Relaxed structures: Ca4NAsTe

In Ca4NAsTe, every As atom was replaced by P, Sb or Bi. Each began in the structure of Ca4NAsTe, and the atoms and the lattice relaxed within its symmetry.

Ca4NAsTe (Cmcm), relaxed in PBEsol (our DFT code):
{"group": "Cmcm", "cell": {"a": 6.602, "b": 15.367, "c": 6.609}, "sites": [["As", "4c", 0, 0.113, 0.25], ["Ca", "4c", 0, 0.0834, 0.75], ["Ca", "4c", 0, 0.4032, 0.75], ["Ca", "8d", 0.25, 0.25, 0], ["N", "4c", 0, 0.2505, 0.75], ["Te", "4c", 0, 0.3955, 0.25]]}

Ca4NAsTe (Cmcm), relaxed in vdW-DF3-opt2 (Quantum ESPRESSO):
{"group": "Cmcm", "cell": {"a": 6.625, "b": 15.438, "c": 6.633}, "sites": [["As", "4c", 0, 0.1128, 0.25], ["Ca", "4c", 0, 0.0835, 0.75], ["Ca", "4c", 0, 0.4031, 0.75], ["Ca", "8d", 0.25, 0.25, 0], ["N", "4c", 0, 0.2503, 0.75], ["Te", "4c", 0, 0.3957, 0.25]]}

Ca4NAsTe (Cmcm), relaxed in r2SCAN+rVV10 (our DFT code):
{"group": "Cmcm", "cell": {"a": 6.634, "b": 15.466, "c": 6.642}, "sites": [["As", "4c", 0, 0.1129, 0.25], ["Ca", "4c", 0, 0.0831, 0.75], ["Ca", "4c", 0, 0.4031, 0.75], ["Ca", "8d", 0.25, 0.25, 0], ["N", "4c", 0, 0.2505, 0.75], ["Te", "4c", 0, 0.3958, 0.25]]}

Ca4NAsTe (Cmcm), relaxed in LDA (CP2K):
{"group": "Cmcm", "cell": {"a": 6.547, "b": 15.244, "c": 6.555}, "sites": [["As", "4c", 0, 0.1133, 0.25], ["Ca", "4c", 0, 0.0819, 0.75], ["Ca", "4c", 0, 0.4042, 0.75], ["Ca", "8d", 0.25, 0.25, 0], ["N", "4c", 0, 0.2505, 0.75], ["Te", "4c", 0, 0.3956, 0.25]]}

Ca4NPTe (Cmcm), relaxed in PBEsol (our DFT code):
{"group": "Cmcm", "cell": {"a": 6.564, "b": 15.209, "c": 6.58}, "sites": [["Ca", "4c", 0, 0.08, 0.75], ["Ca", "4c", 0, 0.4031, 0.75], ["Ca", "8d", 0.25, 0.25, 0], ["N", "4c", 0, 0.25, 0.75], ["P", "4c", 0, 0.1148, 0.25], ["Te", "4c", 0, 0.396, 0.25]]}

Ca4NPTe (Cmcm), relaxed in r2SCAN+rVV10 (our DFT code):
{"group": "Cmcm", "cell": {"a": 6.599, "b": 15.319, "c": 6.614}, "sites": [["Ca", "4c", 0, 0.08, 0.75], ["Ca", "4c", 0, 0.403, 0.75], ["Ca", "8d", 0.25, 0.25, 0], ["N", "4c", 0, 0.2501, 0.75], ["P", "4c", 0, 0.1144, 0.25], ["Te", "4c", 0, 0.3963, 0.25]]}

Ca4NPTe (Cmcm), relaxed in LDA (CP2K):
{"group": "Cmcm", "cell": {"a": 6.515, "b": 15.102, "c": 6.532}, "sites": [["Ca", "4c", 0, 0.0789, 0.75], ["Ca", "4c", 0, 0.4041, 0.75], ["Ca", "8d", 0.25, 0.25, 0], ["N", "4c", 0, 0.25, 0.75], ["P", "4c", 0, 0.1149, 0.25], ["Te", "4c", 0, 0.3959, 0.25]]}

Ca4NSbTe (Cmcm), relaxed in PBEsol (our DFT code):
{"group": "Cmcm", "cell": {"a": 6.697, "b": 15.769, "c": 6.702}, "sites": [["Ca", "4c", 0, 0.0922, 0.75], ["Ca", "4c", 0, 0.403, 0.75], ["Ca", "8d", 0.25, 0.25, 0], ["N", "4c", 0, 0.2513, 0.75], ["Sb", "4c", 0, 0.1083, 0.25], ["Te", "4c", 0, 0.3937, 0.25]]}

Ca4NSbTe (Cmcm), relaxed in r2SCAN+rVV10 (our DFT code):
{"group": "Cmcm", "cell": {"a": 6.735, "b": 15.875, "c": 6.74}, "sites": [["Ca", "4c", 0, 0.0919, 0.75], ["Ca", "4c", 0, 0.403, 0.75], ["Ca", "8d", 0.25, 0.25, 0], ["N", "4c", 0, 0.2513, 0.75], ["Sb", "4c", 0, 0.1083, 0.25], ["Te", "4c", 0, 0.3939, 0.25]]}

Ca4NSbTe (Cmcm), relaxed in LDA (CP2K):
{"group": "Cmcm", "cell": {"a": 6.638, "b": 15.62, "c": 6.641}, "sites": [["Ca", "4c", 0, 0.0906, 0.75], ["Ca", "4c", 0, 0.4044, 0.75], ["Ca", "8d", 0.25, 0.25, 0], ["N", "4c", 0, 0.2514, 0.75], ["Sb", "4c", 0, 0.1086, 0.25], ["Te", "4c", 0, 0.3938, 0.25]]}

Ca4NBiTe (Cmcm), relaxed in PBEsol (our DFT code):
{"group": "Cmcm", "cell": {"a": 6.733, "b": 15.899, "c": 6.739}, "sites": [["Bi", "4c", 0, 0.106, 0.25], ["Ca", "4c", 0, 0.095, 0.75], ["Ca", "4c", 0, 0.4028, 0.75], ["Ca", "8d", 0.25, 0.25, 0], ["N", "4c", 0, 0.2516, 0.75], ["Te", "4c", 0, 0.3929, 0.25]]}

Ca4NBiTe (Cmcm), relaxed in vdW-DF3-opt2 (Quantum ESPRESSO):
{"group": "Cmcm", "cell": {"a": 6.753, "b": 15.952, "c": 6.759}, "sites": [["Bi", "4c", 0, 0.106, 0.25], ["Ca", "4c", 0, 0.0947, 0.75], ["Ca", "4c", 0, 0.4029, 0.75], ["Ca", "8d", 0.25, 0.25, 0], ["N", "4c", 0, 0.2515, 0.75], ["Te", "4c", 0, 0.3933, 0.25]]}

Ca4NBiTe (Cmcm), relaxed in r2SCAN+rVV10 (our DFT code):
{"group": "Cmcm", "cell": {"a": 6.768, "b": 15.989, "c": 6.774}, "sites": [["Bi", "4c", 0, 0.1063, 0.25], ["Ca", "4c", 0, 0.0943, 0.75], ["Ca", "4c", 0, 0.4029, 0.75], ["Ca", "8d", 0.25, 0.25, 0], ["N", "4c", 0, 0.2515, 0.75], ["Te", "4c", 0, 0.3933, 0.25]]}

Ca4NBiTe (Cmcm), relaxed in LDA (CP2K):
{"group": "Cmcm", "cell": {"a": 6.669, "b": 15.726, "c": 6.674}, "sites": [["Bi", "4c", 0, 0.1066, 0.25], ["Ca", "4c", 0, 0.0931, 0.75], ["Ca", "4c", 0, 0.4043, 0.75], ["Ca", "8d", 0.25, 0.25, 0], ["N", "4c", 0, 0.2516, 0.75], ["Te", "4c", 0, 0.3931, 0.25]]}

Ca4NPTe (Cmcm), held on the lattice of Ca4NAsTe, relaxed in r2SCAN (our DFT code):
{"group": "Cmcm", "cell": {"a": 6.662, "b": 15.525, "c": 6.669}, "sites": [["Ca", "4c", 0, 0.0802, 0.75], ["Ca", "4c", 0, 0.4022, 0.75], ["Ca", "8d", 0.25, 0.25, 0], ["N", "4c", 0, 0.2509, 0.75], ["P", "4c", 0, 0.1146, 0.25], ["Te", "4c", 0, 0.3963, 0.25]]}

Ca4NPTe (Cmcm), held on the lattice of Ca4NAsTe, relaxed in PBEsol (our DFT code):
{"group": "Cmcm", "cell": {"a": 6.602, "b": 15.367, "c": 6.609}, "sites": [["Ca", "4c", 0, 0.0802, 0.75], ["Ca", "4c", 0, 0.4026, 0.75], ["Ca", "8d", 0.25, 0.25, 0], ["N", "4c", 0, 0.2506, 0.75], ["P", "4c", 0, 0.1149, 0.25], ["Te", "4c", 0, 0.396, 0.25]]}

Ca4NPTe (Cmcm), held on the lattice of Ca4NAsTe, relaxed in r2SCAN+rVV10 (our DFT code):
{"group": "Cmcm", "cell": {"a": 6.634, "b": 15.466, "c": 6.642}, "sites": [["Ca", "4c", 0, 0.0802, 0.75], ["Ca", "4c", 0, 0.4026, 0.75], ["Ca", "8d", 0.25, 0.25, 0], ["N", "4c", 0, 0.2507, 0.75], ["P", "4c", 0, 0.1145, 0.25], ["Te", "4c", 0, 0.3963, 0.25]]}

Ca4NPTe (Cmcm), held on the lattice of Ca4NAsTe, relaxed in LDA (CP2K):
{"group": "Cmcm", "cell": {"a": 6.548, "b": 15.245, "c": 6.555}, "sites": [["Ca", "4c", 0, 0.079, 0.75], ["Ca", "4c", 0, 0.4038, 0.75], ["Ca", "8d", 0.25, 0.25, 0], ["N", "4c", 0, 0.2506, 0.75], ["P", "4c", 0, 0.115, 0.25], ["Te", "4c", 0, 0.3959, 0.25]]}
